Relaxed structures: BaSrSnGe

In BaSrSnGe, a fraction x of the Sn atoms was replaced by Pb. Every composition used one cell of 12 atoms with 3 of these sites, and the atoms and the lattice relaxed.

BaSrSnGe (C2), relaxed in r2SCAN:
{"group": "C2", "cell": {"a": 5.092, "b": 12.208, "c": 4.421, "beta": 90.03}, "sites": [["Ba", "2a", 0, 0.0003, 0], ["Ge", "2b", 0, 0.5673, 0.5], ["Sn", "2a", 0, 0.7094, 0], ["Sr", "2b", 0, 0.2713, 0.5]]}

BaSrSnGe (C2), relaxed in PBEsol:
{"group": "C2", "cell": {"a": 5.008, "b": 12.083, "c": 4.358, "beta": 90.03}, "sites": [["Ba", "2a", 0, 0.9994, 0], ["Ge", "2b", 0, 0.5663, 0.5], ["Sn", "2a", 0, 0.7095, 0], ["Sr", "2b", 0, 0.2731, 0.5]]}

Ba3Sr3Sn2PbGe3 (C2), relaxed in PBEsol:
{"group": "C2", "cell": {"a": 10.102, "b": 12.104, "c": 6.664, "beta": 101.44}, "sites": [["Ba", "2a", 0, 0.9987, 0], ["Ba", "4c", 0.1672, 0.501, 0.3321], ["Ge", "2b", 0, 0.933, 0.5], ["Ge", "4c", 0.1684, 0.4357, 0.8308], ["Pb", "2a", 0, 0.2864, 0], ["Sn", "4c", 0.1675, 0.791, 0.3337], ["Sr", "2b", 0, 0.2272, 0.5], ["Sr", "4c", 0.1647, 0.7272, 0.8319]]}

Ba3Sr3SnPb2Ge3 (C2), relaxed in PBEsol:
{"group": "C2", "cell": {"a": 10.154, "b": 12.125, "c": 6.687, "beta": 101.74}, "sites": [["Ba", "2b", 0, 0.3347, 0.5], ["Ba", "4c", 0.1662, 0.8325, 0.8346], ["Ge", "2a", 0, 0.2712, 0], ["Ge", "4c", 0.1649, 0.7682, 0.3358], ["Pb", "4c", 0.1655, 0.1202, 0.8331], ["Sn", "2b", 0, 0.6249, 0.5], ["Sr", "2a", 0, 0.561, 0], ["Sr", "4c", 0.1688, 0.0608, 0.335]]}

BaSrPbGe (C2), relaxed in r2SCAN:
{"group": "C2", "cell": {"a": 5.099, "b": 12.251, "c": 4.514, "beta": 90.04}, "sites": [["Ba", "2a", 0, 0.0016, 0], ["Ge", "2b", 0, 0.5641, 0.5], ["Pb", "2a", 0, 0.7127, 0], ["Sr", "2b", 0, 0.2699, 0.5]]}

BaSrPbGe (C2), relaxed in PBEsol:
{"group": "C2", "cell": {"a": 5.023, "b": 12.146, "c": 4.445, "beta": 90.04}, "sites": [["Ba", "2a", 0, 0.0004, 0], ["Ge", "2b", 0, 0.5632, 0.5], ["Pb", "2a", 0, 0.7126, 0], ["Sr", "2b", 0, 0.2721, 0.5]]}
